Relaxed structures: PdNiAlBi

Films of PdNiAlBi with (100) faces were cut to different thicknesses. Each has the bulk's composition, and bare surfaces. Indices refer to the conventional cell of the ordered crystal (Pmn21). The in-plane lattice was held at the bulk's, and all atoms relaxed.

The (100) surface of PdNiAlBi (Pmn21), 4.2 Å film, relaxed in PBE (VASP):
8
Lattice="6.354 0 0 0 5.2789 0 0 0 15.0872" pbc="T T F"
Pd 4.15 0.867 6.358
Bi 0.503 4.602 6.468
Al 3.538 3.281 6.671
Ni 1.51 1.808 6.842
Ni 4.844 4.447 8.245
Al 2.816 0.641 8.416
Bi 5.851 1.963 8.619
Pd 2.204 3.507 8.729

The (100) surface of PdNiAlBi (Pmn21), 6.3 Å film, relaxed in PBE (VASP):
12
Lattice="6.354 0 0 0 5.2789 0 0 0 17.1744" pbc="T T F"
Bi 0.565 4.703 6.145
Pd 4.092 0.615 6.602
Ni 1.68 1.873 6.71
Al 3.634 3.311 6.977
Al 2.672 0.736 8.587
Bi 5.943 1.781 8.587
Pd 1.636 3.756 8.587
Ni 5.161 4.394 8.587
Al 3.634 3.311 10.198
Ni 1.68 1.873 10.464
Pd 4.092 0.615 10.573
Bi 0.565 4.703 11.03

The (100) surface of PdNiAlBi (Pmn21), 8.3 Å film, relaxed in PBE (VASP):
16
Lattice="6.354 0 0 0 5.2789 0 0 0 19.2616" pbc="T T F"
Bi 0.649 4.669 6.322
Pd 4.026 0.58 6.523
Ni 1.689 1.826 6.717
Al 3.664 3.257 6.778
Bi 5.928 1.943 8.397
Ni 4.783 4.456 8.618
Al 2.704 0.787 8.659
Pd 1.996 3.599 8.679
Pd 4.358 0.959 10.582
Ni 1.571 1.816 10.643
Al 3.65 3.427 10.602
Bi 0.426 4.582 10.864
Al 2.69 0.617 12.484
Ni 4.665 4.465 12.544
Pd 2.328 3.22 12.739
Bi 5.705 2.03 12.939
